Relaxed structures: MgZnO2

In MgZnO2, a fraction x of the Mg atoms was replaced by Cd. Every composition used one cell of 12 atoms with 3 of these sites, and the atoms and the lattice relaxed.

CdZnO2 (C222), relaxed in PBE:
{"group": "C222", "cell": {"a": 4.827, "b": 4.827, "c": 4.954}, "sites": [["Cd", "2a", 0, 0, 0], ["O", "4k", 0.25, 0.25, 0.2841], ["Zn", "2c", 0, 0.5, 0.5]]}
